Relaxed structures: MnNi2Ga3

Films of MnNi2Ga3 with (110) faces were cut to different thicknesses. Each has the bulk's composition, and bare surfaces. The in-plane lattice was held at the bulk's, and all atoms relaxed.

The (110) surface of MnNi2Ga3 (P4/mmm), 3.9 Å film, spin-polarized, relaxed in r2SCAN:
12
Lattice="9.54 0 0 0 3.9867 0 0 0 14.934" pbc="T T F"
Ga 4.77 0 6.181
Ga 1.955 0 6.475
Ga 7.585 0 6.475
Mn 0 1.993 6.485
Ni 3.456 1.993 6.543
Ni 6.084 1.993 6.543
Mn 0 0 8.449
Ni 3.456 0 8.391
Ni 6.084 0 8.391
Ga 1.955 1.993 8.459
Ga 7.585 1.993 8.459
Ga 4.77 1.993 8.753

The (110) surface of MnNi2Ga3 (P4/mmm), 3.9 Å film, spin-polarized, relaxed in PBEsol:
12
Lattice="9.7137 0 0 0 3.868 0 0 0 14.934" pbc="T T F"
Ga 4.857 0 6.207
Ga 1.903 0 6.481
Ga 7.81 0 6.481
Mn 0 1.934 6.575
Ni 3.487 1.934 6.564
Ni 6.227 1.934 6.564
Mn 0 0 8.359
Ni 3.487 0 8.37
Ni 6.227 0 8.37
Ga 1.903 1.934 8.453
Ga 7.81 1.934 8.453
Ga 4.857 1.934 8.727

The (110) surface of MnNi2Ga3 (P4/mmm), 5.8 Å film, spin-polarized, relaxed in r2SCAN:
18
Lattice="9.54 0 0 0 3.9867 0 0 0 16.868" pbc="T T F"
Ga 4.77 0 6.167
Ga 1.903 0 6.365
Ga 7.637 0 6.365
Mn 0 1.993 6.402
Ni 3.371 1.993 6.523
Ni 6.169 1.993 6.523
Mn 0 0 8.434
Ni 3.35 0 8.434
Ni 6.19 0 8.434
Ga 1.837 1.993 8.434
Ga 4.77 1.993 8.434
Ga 7.703 1.993 8.434
Ni 3.371 1.993 10.345
Ni 6.169 1.993 10.345
Ga 1.903 0 10.503
Ga 7.637 0 10.503
Mn 0 1.993 10.466
Ga 4.77 0 10.701

The (110) surface of MnNi2Ga3 (P4/mmm), 5.8 Å film, spin-polarized, relaxed in PBEsol:
18
Lattice="9.7137 0 0 0 3.868 0 0 0 16.868" pbc="T T F"
Ga 4.857 0 6.205
Ga 1.85 0 6.383
Ga 7.864 0 6.383
Mn 0 1.934 6.567
Ni 3.389 1.934 6.57
Ni 6.325 1.934 6.57
Mn 0 0 8.434
Ni 3.375 0 8.434
Ni 6.339 0 8.434
Ga 1.805 1.934 8.434
Ga 4.857 1.934 8.434
Ga 7.909 1.934 8.434
Mn 0 1.934 10.301
Ni 3.389 1.934 10.298
Ni 6.325 1.934 10.298
Ga 1.85 0 10.485
Ga 7.864 0 10.485
Ga 4.857 0 10.663

The (110) surface of MnNi2Ga3 (P4/mmm), 7.7 Å film, spin-polarized, relaxed in r2SCAN:
24
Lattice="9.54 0 0 0 3.9867 0 0 0 18.802" pbc="T T F"
Ga 4.77 0 6.208
Ga 1.869 0 6.302
Ga 7.671 0 6.302
Mn 0 1.993 6.387
Ni 3.354 1.993 6.522
Ni 6.186 1.993 6.522
Mn 0 0 8.411
Ga 1.783 1.993 8.364
Ga 4.77 1.993 8.41
Ga 7.757 1.993 8.364
Ni 3.281 0 8.451
Ni 6.259 0 8.451
Ga 1.783 0 10.438
Ga 4.77 0 10.392
Ga 7.757 0 10.438
Mn 0 1.993 10.391
Ni 3.281 1.993 10.351
Ni 6.259 1.993 10.351
Ni 3.354 0 12.28
Ni 6.186 0 12.28
Mn 0 0 12.415
Ga 1.869 1.993 12.5
Ga 7.671 1.993 12.5
Ga 4.77 1.993 12.594

The (110) surface of MnNi2Ga3 (P4/mmm), 7.7 Å film, spin-polarized, relaxed in PBEsol:
24
Lattice="9.7137 0 0 0 3.868 0 0 0 18.802" pbc="T T F"
Ga 1.807 0 6.327
Ga 4.857 0 6.255
Ga 7.907 0 6.327
Mn 0 1.934 6.545
Ni 3.374 1.934 6.587
Ni 6.34 1.934 6.587
Ga 1.734 1.934 8.39
Ga 4.857 1.934 8.422
Ga 7.98 1.934 8.39
Mn 0 0 8.453
Ni 3.294 0 8.474
Ni 6.419 0 8.474
Mn 0 1.934 10.349
Ni 3.294 1.934 10.328
Ni 6.419 1.934 10.328
Ga 1.734 0 10.412
Ga 4.857 0 10.38
Ga 7.98 0 10.412
Ni 3.374 0 12.215
Ni 6.34 0 12.215
Mn 0 0 12.257
Ga 1.807 1.934 12.475
Ga 4.857 1.934 12.546
Ga 7.907 1.934 12.475
